Crystal record: Sr2CaMgCl8 (Cmmm)

This crystal was built from SrCaCl4 (Cmmm) by replacing 50% of the Ca by Mg in an ordered pattern, then rearranging the Mg and Ca atoms into a pattern of space group Cmmm.

Structure relaxed by HSE06 in the program VASP. Relaxed separately: r2SCAN (VASP), the machine-learned potential MACE-MPA-0 and TM (VASP).

Computing times, on virtual CPUs of a shared Intel Xeon server
Method | k-points | One run
HSE06 (VASP) | 3×3×2 | 5.5 min on 6 CPUs
r2SCAN (VASP) | 4×4×3 | 4.9 min on 1 CPU
mBJ (VASP) | 4×4×3 | 8.2 min on 1 CPU
TM (VASP) | 4×4×3 | 1.7 min on 4 CPUs
MN12-SX (VASP) | 2×2×2 | 2.8 min on 6 CPUs
HSE06+BSE (VASP) | 3×3×3 | 15 min on 16 CPUs
MACE-MPA-0 | n/a | under 1 s on 1 CPU
One run is the wall time to compute the 12-atom cell from scratch, at fixed geometry with those k-points, plus any analysis of its bands, orbitals and charges, which differs between methods. Semilocal runs correct the energies, forces and stresses of HSE06 (VASP) for a coarse k-mesh, and a single run's time leaves them out. The time of a method with +BSE in its name includes its semilocal bands and screening, but not the run whose gap it borrows.

TM is Tao and Mo's meta-GGA, which comes from an expansion of the density matrix. TM typically makes a semiconductor's gap 1.0 eV too narrow. The HSE06 k-mesh is coarse, which can put its gap about 0.05 eV off.

data_Sr2CaMgCl8
_symmetry_space_group_name_H-M 'Cmmm'
_symmetry_Int_Tables_number 65
_cell_length_a 9.141
_cell_length_b 9.177
_cell_length_c 8.398
_cell_angle_alpha 90
_cell_angle_beta 90
_cell_angle_gamma 90
loop_
_atom_site_label
_atom_site_fract_x
_atom_site_fract_y
_atom_site_fract_z
Cl1 0.2033 0 0.5
Cl2 0.2229 0 0
Cl3 0 0.3176 0.2309
Mg1 0 0.5 0
Ca1 0 0.5 0.5
Sr1 0 0 0.2415

Sr has 6 Cl at 2.86 to 2.92 Å; Ca has 6 Cl at 2.71 to 2.81 Å; Mg has 6 Cl at 2.53 to 2.56 Å.

At 0 K, MACE-MPA-0 finds a vibration that is very soft or unstable.

Band gap (eV): HSE06 gives 6.19, r2SCAN gives 5.47, TM gives 4.91
Formation energy (eV/atom): HSE06 gives −2.411, r2SCAN gives −2.579, MACE-MPA-0 gives −2.398, TM gives −2.396
Volume per atom (Å³): HSE06 gives 29.36, r2SCAN gives 29.06, MACE-MPA-0 gives 29.90, TM gives 28.63
Bulk modulus (GPa): MACE-MPA-0 gives 30
Harmonic-mean electron mass (m_e): r2SCAN gives 0.568
Harmonic-mean hole mass (m_e): r2SCAN gives 2.54

In HSE06 the gap is direct; the valence edge is mainly Cl p. Excitons were added by the Bethe-Salpeter equation (HSE06+BSE, in VASP), on PBEsol bands moved rigidly to the gap of HSE06. In tests, such excitons' binding energies lay up to 35% above those of published calculations. The ions are held still. In a polar crystal their screening weakens the real binding, at times severalfold if it is well under 1 eV. The equation's k-mesh and limited bands can put its refractive index 5% off, or 10% near the absorption edge. HSE06's gap is often 1 to 3 eV too narrow in a wide-gap crystal, and about 1 eV in a thin film, which puts the excitons too low by as much, and an index up to 15% too high. In HSE06+BSE, the lowest direct exciton's binding energy is 1.03 eV and the mean refractive index at 589 nm is 1.81. The binding energy counts from the smallest direct gap, and that exciton is dark or weak.